Relaxed structures: Ga7N4P3

In Ga7N4P3, one N atom in 12 (site 2 of 4) was replaced by C, O or As. All runs used one cell of 42 atoms, in which the atoms and the lattice relaxed.

Ga7N4P3 (Cm), relaxed in r2SCAN:
{"group": "Cm", "cell": {"a": 6.009, "b": 3.47, "c": 20.098, "beta": 95.73}, "sites": [["Ga", "2a", 0.0827, 0.5, 0.748], ["Ga", "2a", 0.1387, 0, 0.416], ["Ga", "2a", 0.2082, 0.5, 0.1248], ["Ga", "2a", 0.2913, 0, 0.8739], ["Ga", "2a", 0.3605, 0.5, 0.5815], ["Ga", "2a", 0.4168, 0, 0.2505], ["Ga", "2a", 0.4997, 0.5, 0.9992], ["N", "2a", 0.1759, 0.5, 0.0277], ["N", "2a", 0.2589, 0, 0.7765], ["N", "2a", 0.3843, 0, 0.1531], ["N", "2a", 0.4674, 0.5, 0.902], ["P", "2a", 0.0437, 0.5, 0.6308], ["P", "2a", 0.1001, 0, 0.3004], ["P", "2a", 0.3219, 0.5, 0.4656]]}

Ga7N4P3 (Cm), relaxed in PBEsol:
{"group": "Cm", "cell": {"a": 5.99, "b": 3.459, "c": 20.132, "beta": 95.7}, "sites": [["Ga", "2a", 0.083, 0.5, 0.7487], ["Ga", "2a", 0.1385, 0, 0.4155], ["Ga", "2a", 0.2081, 0.5, 0.1246], ["Ga", "2a", 0.2914, 0, 0.8741], ["Ga", "2a", 0.3605, 0.5, 0.5814], ["Ga", "2a", 0.4164, 0, 0.2497], ["Ga", "2a", 0.4997, 0.5, 0.9992], ["N", "2a", 0.1758, 0.5, 0.0276], ["N", "2a", 0.259, 0, 0.7766], ["N", "2a", 0.3842, 0, 0.1528], ["N", "2a", 0.4674, 0.5, 0.902], ["P", "2a", 0.0439, 0.5, 0.6314], ["P", "2a", 0.1001, 0, 0.3006], ["P", "2a", 0.322, 0.5, 0.4659]]}

Ga7N4P3 (Cm), relaxed in r2SCAN+rVV10:
{"group": "Cm", "cell": {"a": 5.991, "b": 3.459, "c": 20.057, "beta": 95.72}, "sites": [["Ga", "2a", 0.0003, 0, 0.0007], ["Ga", "2a", 0.0833, 0.5, 0.7497], ["Ga", "2a", 0.1394, 0, 0.4185], ["Ga", "2a", 0.2087, 0.5, 0.126], ["Ga", "2a", 0.2918, 0, 0.8753], ["Ga", "2a", 0.3614, 0.5, 0.5842], ["Ga", "2a", 0.4173, 0, 0.2518], ["N", "2a", 0.0326, 0, 0.098], ["N", "2a", 0.1157, 0.5, 0.8471], ["N", "2a", 0.2411, 0.5, 0.2234], ["N", "2a", 0.3242, 0, 0.9724], ["P", "2a", 0.1781, 0, 0.5343], ["P", "2a", 0.3999, 0.5, 0.6996], ["P", "2a", 0.4563, 0, 0.3689]]}

C substituting for N (site 2 of 4) in Ga7N4P3 (Cm), 1 in 12, relaxed in r2SCAN:
42
Lattice="-5.1729 -2.9866 -0.0004 5.1732 -2.9871 0.0002 1.7254 0.9962 20.1516" pbc="T T T"
Ga -1.724 -2.987 0.018
Ga 1.725 -2.987 0.018
Ga 5.173 -2.987 0.019
N -1.724 -2.99 1.987
N 1.728 -2.985 1.987
N 5.17 -2.985 1.987
Ga -3.448 -1.991 2.523
Ga 0 -1.991 2.523
Ga 3.449 -1.991 2.527
N -3.448 -1.991 4.493
N 0 -1.991 4.493
N 3.449 -1.991 4.496
Ga 0 -3.982 5.037
Ga -1.724 -0.995 5.04
Ga 1.725 -0.996 5.04
P 0.001 -3.982 7.404
P -1.724 -0.995 7.41
P 1.725 -0.995 7.41
Ga -1.722 -2.988 8.424
Ga 1.723 -2.988 8.424
Ga 5.174 -2.984 8.424
P -1.717 -2.99 10.74
P 1.719 -2.99 10.74
P 5.174 -2.979 10.74
Ga -3.439 -1.996 11.768
Ga 0.001 -1.98 11.768
Ga 3.44 -1.996 11.769
P -3.443 -1.994 14.065
P 0.001 -1.985 14.065
P 3.444 -1.994 14.066
Ga 0.001 -3.982 15.158
Ga -1.723 -0.995 15.185
Ga 1.725 -0.995 15.185
C 0.001 -3.982 17.083
N -1.723 -0.995 17.09
N 1.725 -0.995 17.09
Ga -1.695 -3.002 17.66
Ga 1.698 -3.002 17.66
Ga 5.174 -2.954 17.66
N -1.739 -2.977 19.629
N 1.742 -2.977 19.63
N 0.001 -0.018 19.63

C substituting for N (site 2 of 4) in Ga7N4P3 (Cm), 1 in 12, relaxed in PBEsol:
42
Lattice="-5.1566 -2.9772 -0.0004 5.1568 -2.9776 0.0002 1.7202 0.9931 20.1834" pbc="T T T"
Ga -1.719 -2.979 0.019
Ga 1.72 -2.977 0.019
Ga 5.155 -2.977 0.019
N -1.718 -2.981 1.989
N 1.722 -2.976 1.989
N 5.154 -2.976 1.99
Ga -3.437 -1.985 2.524
Ga 0 -1.984 2.524
Ga 3.438 -1.985 2.528
N -3.437 -1.985 4.497
N 0 -1.984 4.497
N 3.438 -1.985 4.501
Ga 0.001 -3.97 5.036
Ga -1.719 -0.992 5.039
Ga 1.719 -0.992 5.039
P 0.001 -3.969 7.403
P -1.718 -0.992 7.41
P 1.719 -0.992 7.41
Ga -1.716 -2.978 8.439
Ga 1.717 -2.978 8.439
Ga 5.157 -2.974 8.439
P -1.71 -2.982 10.751
P 1.712 -2.982 10.751
P 5.157 -2.968 10.751
Ga -3.426 -1.991 11.794
Ga 0.001 -1.972 11.794
Ga 3.428 -1.991 11.795
P -3.432 -1.988 14.087
P 0.001 -1.978 14.087
P 3.433 -1.988 14.088
Ga 0.001 -3.969 15.192
Ga -1.718 -0.992 15.221
Ga 1.72 -0.992 15.221
C 0.001 -3.969 17.116
N -1.718 -0.992 17.126
N 1.72 -0.992 17.126
Ga -1.691 -2.992 17.691
Ga 1.693 -2.992 17.692
Ga 5.158 -2.946 17.692
N -1.733 -2.968 19.661
N 1.736 -2.968 19.661
N 0.001 -0.017 19.662

C substituting for N (site 2 of 4) in Ga7N4P3 (Cm), 1 in 12, relaxed in r2SCAN+rVV10:
42
Lattice="-5.1572 -2.9775 -0.0004 5.1575 -2.9781 0.0002 1.7202 0.9932 20.1116" pbc="T T T"
Ga -1.719 -2.979 0.018
Ga 1.721 -2.977 0.018
Ga 5.156 -2.977 0.018
N -1.719 -2.981 1.984
N 1.722 -2.976 1.984
N 5.155 -2.976 1.984
Ga -3.438 -1.985 2.515
Ga 0 -1.985 2.515
Ga 3.438 -1.985 2.519
N -3.438 -1.985 4.482
N 0 -1.985 4.482
N 3.438 -1.985 4.486
Ga 0.001 -3.97 5.023
Ga -1.719 -0.993 5.026
Ga 1.719 -0.992 5.026
P 0.001 -3.97 7.383
P -1.719 -0.992 7.389
P 1.72 -0.992 7.39
Ga -1.716 -2.979 8.407
Ga 1.718 -2.979 8.407
Ga 5.158 -2.975 8.408
P -1.712 -2.981 10.716
P 1.713 -2.981 10.716
P 5.158 -2.97 10.716
Ga -3.428 -1.99 11.748
Ga 0.001 -1.974 11.748
Ga 3.429 -1.991 11.748
P -3.432 -1.988 14.038
P 0.001 -1.978 14.038
P 3.433 -1.988 14.039
Ga 0.001 -3.97 15.13
Ga -1.718 -0.992 15.159
Ga 1.72 -0.992 15.159
C 0.001 -3.97 17.053
N -1.718 -0.992 17.062
N 1.72 -0.992 17.062
Ga -1.692 -2.992 17.627
Ga 1.694 -2.993 17.627
Ga 5.159 -2.947 17.627
N -1.734 -2.968 19.593
N 1.736 -2.968 19.593
N 0.001 -0.018 19.594

O substituting for N (site 2 of 4) in Ga7N4P3 (Cm), 1 in 12, relaxed in r2SCAN:
42
Lattice="-5.2426 -3.0268 0.0004 5.2421 -3.0259 -0.0002 1.7463 1.0082 19.9649" pbc="T T T"
Ga -1.747 -3.036 0.027
Ga 1.756 -3.021 0.027
Ga 5.234 -3.021 0.027
N -1.748 -3.027 1.961
N 1.748 -3.026 1.961
N 5.242 -3.025 1.96
Ga -3.495 -2.018 2.525
Ga 0 -2.018 2.525
Ga 3.495 -2.017 2.529
N -3.495 -2.018 4.468
N 0 -2.018 4.468
N 3.495 -2.017 4.47
Ga 0 -4.035 5.032
Ga -1.747 -1.009 5.032
Ga 1.747 -1.008 5.032
P -0.001 -4.035 7.382
P -1.748 -1.009 7.381
P 1.747 -1.009 7.381
Ga -1.749 -3.027 8.347
Ga 1.747 -3.026 8.347
Ga -0.001 -0.001 8.347
P -1.75 -3.026 10.676
P 1.748 -3.026 10.675
P -0.001 -0.002 10.675
Ga 1.744 -5.043 11.642
Ga -0.001 -2.021 11.642
Ga 3.496 -2.017 11.642
P -3.492 -2.021 13.973
P -0.001 -2.014 13.972
P 3.489 -2.02 13.972
Ga -0.002 -4.036 14.927
Ga -1.749 -1.01 14.947
Ga 1.746 -1.009 14.947
O -0.003 -4.037 16.884
N -1.749 -1.01 16.899
N 1.746 -1.009 16.899
Ga -1.841 -2.974 17.491
Ga 1.838 -2.974 17.49
Ga -0.001 -0.106 17.49
N -1.741 -3.031 19.407
N 1.739 -3.031 19.407
N 5.241 -3.018 19.407

O substituting for N (site 2 of 4) in Ga7N4P3 (Cm), 1 in 12, relaxed in PBEsol:
42
Lattice="-5.2289 -3.0189 0.0007 5.2283 -3.0178 -0.0004 1.7409 1.0051 19.9739" pbc="T T T"
Ga -1.743 -3.026 0.027
Ga 1.75 -3.014 0.026
Ga 5.222 -3.014 0.026
N -1.743 -3.019 1.963
N 1.743 -3.018 1.963
N 0 0 1.963
Ga -3.486 -2.012 2.525
Ga 0 -2.012 2.525
Ga 3.486 -2.012 2.528
N -3.486 -2.013 4.47
N 0 -2.012 4.47
N 3.486 -2.012 4.472
Ga 0 -4.024 5.031
Ga -1.743 -1.007 5.03
Ga 1.742 -1.006 5.03
P -0.001 -4.025 7.378
P -1.744 -1.007 7.376
P 1.742 -1.006 7.376
Ga -1.745 -3.019 8.353
Ga 1.742 -3.018 8.353
Ga -0.001 -0.001 8.353
P -1.746 -3.018 10.675
P 1.743 -3.018 10.675
P -0.001 -0.003 10.675
Ga 1.738 -5.03 11.652
Ga -0.002 -2.016 11.652
Ga 3.487 -2.011 11.651
P -3.483 -2.016 13.975
P -0.002 -2.008 13.975
P 3.479 -2.016 13.975
Ga -0.002 -4.026 14.94
Ga -1.745 -1.007 14.96
Ga 1.741 -1.007 14.96
O -0.003 -4.026 16.904
N -1.745 -1.008 16.911
N 1.741 -1.007 16.911
Ga -1.833 -2.969 17.499
Ga 1.829 -2.968 17.498
Ga -0.002 -0.103 17.498
N -1.738 -3.024 19.42
N 1.733 -3.023 19.419
N 5.226 -3.011 19.419

O substituting for N (site 2 of 4) in Ga7N4P3 (Cm), 1 in 12, relaxed in r2SCAN+rVV10:
42
Lattice="-5.226 -3.0173 0.0005 5.2256 -3.0164 -0.0003 1.7405 1.0049 19.9223" pbc="T T T"
Ga -1.742 -3.025 0.026
Ga 1.749 -3.012 0.026
Ga 5.218 -3.012 0.025
N -1.742 -3.017 1.957
N 1.742 -3.016 1.957
N 0 0 1.957
Ga -3.484 -2.011 2.517
Ga 0 -2.011 2.517
Ga 3.484 -2.011 2.521
N -3.484 -2.011 4.457
N 0 -2.011 4.457
N 3.484 -2.011 4.459
Ga 0 -4.022 5.018
Ga -1.742 -1.006 5.018
Ga 1.741 -1.005 5.017
P -0.001 -4.023 7.361
P -1.743 -1.006 7.36
P 1.741 -1.006 7.36
Ga -1.743 -3.017 8.329
Ga 1.741 -3.017 8.329
Ga -0.001 -0.001 8.329
P -1.745 -3.017 10.65
P 1.742 -3.016 10.65
P -0.001 -0.002 10.65
Ga 1.738 -5.027 11.62
Ga -0.001 -2.015 11.62
Ga 3.485 -2.01 11.62
P -3.482 -2.014 13.943
P -0.001 -2.008 13.943
P 3.479 -2.014 13.943
Ga -0.002 -4.023 14.902
Ga -1.743 -1.007 14.919
Ga 1.74 -1.006 14.919
O -0.003 -4.024 16.857
N -1.743 -1.007 16.868
N 1.74 -1.006 16.867
Ga -1.831 -2.967 17.453
Ga 1.828 -2.967 17.453
Ga -0.001 -0.102 17.453
N -1.736 -3.022 19.368
N 1.733 -3.022 19.368
N 5.224 -3.009 19.368

O substituting for N (site 2 of 4) in Ga7N4P3 (Cm), 1 in 12, relaxed in HSE06:
42
Lattice="-5.24 -3.0253 -0.0001 5.2401 -3.0255 0.0001 1.7471 1.0087 20.022" pbc="T T T"
Ga -1.747 -3.035 0.03
Ga 1.755 -3.021 0.031
Ga 5.232 -3.021 0.031
N -1.747 -3.027 1.963
N 1.748 -3.025 1.963
N 5.239 -3.025 1.963
Ga -3.493 -2.017 2.53
Ga 0 -2.017 2.53
Ga 3.493 -2.017 2.534
N -3.493 -2.017 4.473
N 0 -2.017 4.473
N 3.493 -2.017 4.476
Ga 0 -4.034 5.037
Ga -1.747 -1.009 5.037
Ga 1.746 -1.008 5.037
P 0 -4.034 7.391
P -1.747 -1.009 7.39
P 1.747 -1.008 7.39
Ga -1.747 -3.025 8.368
Ga 1.747 -3.025 8.368
Ga 0 0 8.368
P -1.748 -3.025 10.702
P 1.748 -3.025 10.702
P 0 -0.001 10.702
Ga 1.745 -5.041 11.68
Ga 0 -2.019 11.68
Ga 3.496 -2.016 11.68
P -3.489 -2.019 14.016
P 0 -2.012 14.016
P 3.49 -2.019 14.016
Ga 0.001 -4.034 14.984
Ga -1.746 -1.008 15.003
Ga 1.747 -1.008 15.003
O 0.001 -4.034 16.936
N -1.746 -1.008 16.954
N 1.747 -1.008 16.954
Ga -1.84 -2.971 17.548
Ga 1.841 -2.971 17.548
Ga 0 -0.108 17.548
N -1.74 -3.029 19.463
N 1.741 -3.029 19.463
N 5.241 -3.018 19.463

As substituting for N (site 2 of 4) in Ga7N4P3 (Cm), 1 in 12, relaxed in r2SCAN:
42
Lattice="-5.266 -3.0403 -0.0005 5.2667 -3.0415 0.0002 1.7567 1.0142 20.1755" pbc="T T T"
Ga -1.755 -3.047 0.099
Ga 1.761 -3.038 0.1
Ga 5.262 -3.038 0.1
N -1.755 -3.056 2.04
N 1.768 -3.034 2.041
N 5.254 -3.034 2.041
Ga -3.509 -2.028 2.59
Ga 0 -2.026 2.591
Ga 3.51 -2.028 2.603
N -3.509 -2.027 4.535
N 0.001 -2.026 4.535
N 3.51 -2.028 4.546
Ga 0.001 -4.055 5.091
Ga -1.755 -1.013 5.102
Ga 1.756 -1.014 5.102
P 0.002 -4.054 7.43
P -1.755 -1.014 7.453
P 1.756 -1.013 7.453
Ga -1.746 -3.045 8.406
Ga 1.749 -3.045 8.406
Ga 5.267 -3.032 8.406
P -1.729 -3.056 10.73
P 1.731 -3.056 10.73
P 5.267 -3.011 10.73
Ga -3.472 -2.048 11.697
Ga 0.001 -1.983 11.698
Ga 3.474 -2.049 11.699
P -3.428 -2.074 14.019
P 3.43 -2.075 14.02
P 0.001 -1.932 14.019
Ga 0.002 -4.054 14.667
Ga -1.754 -1.013 15.132
Ga 1.756 -1.013 15.132
As 0.001 -4.054 17.007
N -1.754 -1.013 17.106
N 1.757 -1.013 17.107
Ga -1.972 -2.914 17.756
Ga 1.974 -2.915 17.756
Ga 0.001 -0.251 17.756
N -1.804 -3.011 19.705
N 1.807 -3.012 19.705
N 0.001 -0.057 19.705

As substituting for N (site 2 of 4) in Ga7N4P3 (Cm), 1 in 12, relaxed in PBEsol:
42
Lattice="-5.2525 -3.0325 -0.0004 5.2532 -3.0337 0.0002 1.7521 1.0116 20.1795" pbc="T T T"
Ga -1.75 -3.043 0.098
Ga 1.759 -3.029 0.098
Ga 5.245 -3.029 0.098
N -1.75 -3.048 2.041
N 1.764 -3.026 2.042
N 5.241 -3.026 2.042
Ga -3.5 -2.022 2.588
Ga 0 -2.02 2.588
Ga 3.501 -2.023 2.603
N -3.5 -2.022 4.536
N 0.001 -2.02 4.536
N 3.501 -2.023 4.548
Ga 0.001 -4.044 5.087
Ga -1.75 -1.011 5.1
Ga 1.752 -1.011 5.101
P 0.002 -4.043 7.421
P -1.75 -1.011 7.449
P 1.751 -1.01 7.45
Ga -1.74 -3.038 8.41
Ga 1.744 -3.038 8.411
Ga 5.254 -3.022 8.411
P -1.719 -3.051 10.728
P 1.721 -3.051 10.728
P 5.254 -2.997 10.728
Ga -3.457 -2.046 11.705
Ga 0.001 -1.971 11.705
Ga 3.459 -2.047 11.706
P -3.409 -2.075 14.021
P 3.41 -2.076 14.022
P 0 -1.915 14.021
Ga 0.001 -4.044 14.649
Ga -1.75 -1.011 15.15
Ga 1.751 -1.011 15.15
As 0.001 -4.044 16.995
N -1.75 -1.01 17.119
N 1.752 -1.011 17.119
Ga -1.967 -2.907 17.763
Ga 1.969 -2.908 17.763
Ga 0.001 -0.25 17.763
N -1.795 -3.006 19.712
N 1.798 -3.006 19.712
N 0.001 -0.052 19.712

As substituting for N (site 2 of 4) in Ga7N4P3 (Cm), 1 in 12, relaxed in r2SCAN+rVV10:
42
Lattice="-5.2498 -3.031 -0.0005 5.2506 -3.0323 0.0002 1.7513 1.0111 20.1324" pbc="T T T"
Ga -1.75 -3.04 0.098
Ga 1.757 -3.028 0.099
Ga 5.243 -3.028 0.099
N -1.749 -3.046 2.037
N 1.763 -3.025 2.037
N 5.238 -3.024 2.037
Ga -3.498 -2.021 2.582
Ga 0 -2.019 2.582
Ga 3.499 -2.022 2.596
N -3.498 -2.021 4.524
N 0.001 -2.019 4.524
N 3.5 -2.022 4.536
Ga 0.001 -4.042 5.076
Ga -1.749 -1.01 5.088
Ga 1.751 -1.011 5.088
P 0.002 -4.041 7.408
P -1.749 -1.011 7.433
P 1.75 -1.01 7.433
Ga -1.74 -3.036 8.388
Ga 1.744 -3.036 8.388
Ga 5.251 -3.022 8.388
P -1.722 -3.047 10.705
P 1.724 -3.047 10.705
P 5.251 -3.001 10.705
Ga -3.46 -2.043 11.675
Ga 0.001 -1.976 11.675
Ga 3.463 -2.043 11.676
P -3.415 -2.069 13.989
P 3.416 -2.07 13.99
P 0.001 -1.923 13.989
Ga 0.001 -4.042 14.633
Ga -1.749 -1.01 15.106
Ga 1.751 -1.01 15.106
As 0.001 -4.042 16.969
N -1.749 -1.01 17.075
N 1.751 -1.01 17.075
Ga -1.966 -2.905 17.72
Ga 1.969 -2.906 17.72
Ga 0.001 -0.25 17.721
N -1.796 -3.003 19.666
N 1.8 -3.003 19.666
N 0.001 -0.055 19.666

As substituting for N (site 2 of 4) in Ga7N4P3 (Cm), 1 in 12, relaxed in HSE12s:
42
Lattice="-5.2422 -3.0266 -0.0024 5.2504 -3.0407 0.0012 1.7543 1.0128 20.1907" pbc="T T T"
Ga -1.746 -3.038 0.103
Ga 1.758 -3.033 0.104
Ga 5.244 -3.038 0.105
N -1.743 -3.045 2.036
N 1.766 -3.029 2.037
N 5.239 -3.033 2.038
Ga -3.493 -2.018 2.586
Ga 0.003 -2.021 2.587
Ga 3.5 -2.027 2.6
N -3.491 -2.017 4.524
N 0.005 -2.02 4.526
N 3.501 -2.026 4.537
Ga 0.007 -4.044 5.076
Ga -1.746 -1.008 5.087
Ga 1.752 -1.013 5.088
P 0.011 -4.042 7.417
P -1.744 -1.007 7.44
P 1.754 -1.011 7.441
Ga -1.728 -3.032 8.405
Ga 1.754 -3.035 8.408
Ga 5.258 -3.026 8.407
P 1.727 -3.051 10.735
P -1.715 -3.048 10.731
P 5.251 -3.007 10.734
Ga -3.447 -2.037 11.712
Ga 0.01 -1.971 11.713
Ga 3.467 -2.046 11.718
P -3.407 -2.07 14.035
P 3.41 -2.079 14.041
P 0.002 -1.92 14.036
Ga 0.011 -4.042 14.68
Ga -1.743 -1.006 15.169
Ga 1.754 -1.011 15.17
As 0.009 -4.043 17.022
N -1.743 -1.007 17.133
N 1.754 -1.011 17.134
Ga -1.96 -2.9 17.782
Ga 1.979 -2.905 17.783
Ga 0.006 -0.252 17.783
N -1.788 -2.998 19.722
N 1.809 -3.004 19.723
N 0.007 -0.054 19.723

As substituting for N (site 2 of 4) in Ga7N4P3 (Cm), 1 in 12, relaxed in HSE06:
42
Lattice="-5.2576 -3.0355 -0.0019 5.2646 -3.0476 0.001 1.7581 1.015 20.2314" pbc="T T T"
Ga -1.751 -3.046 0.102
Ga 1.762 -3.041 0.103
Ga 5.258 -3.045 0.104
N -1.749 -3.053 2.042
N 1.77 -3.036 2.043
N 5.253 -3.04 2.044
Ga -3.504 -2.024 2.594
Ga 0.002 -2.026 2.595
Ga 3.509 -2.032 2.607
N -3.502 -2.023 4.54
N 0.004 -2.025 4.541
N 3.51 -2.031 4.552
Ga 0.006 -4.055 5.093
Ga -1.751 -1.011 5.104
Ga 1.756 -1.015 5.105
P 0.01 -4.053 7.439
P -1.749 -1.01 7.462
P 1.758 -1.014 7.463
Ga -1.735 -3.041 8.425
Ga 1.757 -3.044 8.427
Ga 5.271 -3.034 8.427
P -1.721 -3.056 10.754
P 1.731 -3.059 10.757
P 5.265 -3.014 10.756
Ga 3.476 -2.051 11.74
Ga -3.458 -2.043 11.735
Ga 0.009 -1.977 11.736
P -3.418 -2.075 14.06
P 3.421 -2.083 14.065
P 0.001 -1.927 14.061
Ga 0.009 -4.053 14.707
Ga -1.749 -1.01 15.191
Ga 1.758 -1.014 15.192
As 0.008 -4.054 17.053
N -1.749 -1.01 17.161
N 1.758 -1.014 17.162
Ga -1.966 -2.909 17.813
Ga 1.981 -2.914 17.814
Ga 0.005 -0.252 17.814
N -1.794 -3.008 19.76
N 1.811 -3.012 19.761
N 0.006 -0.054 19.761
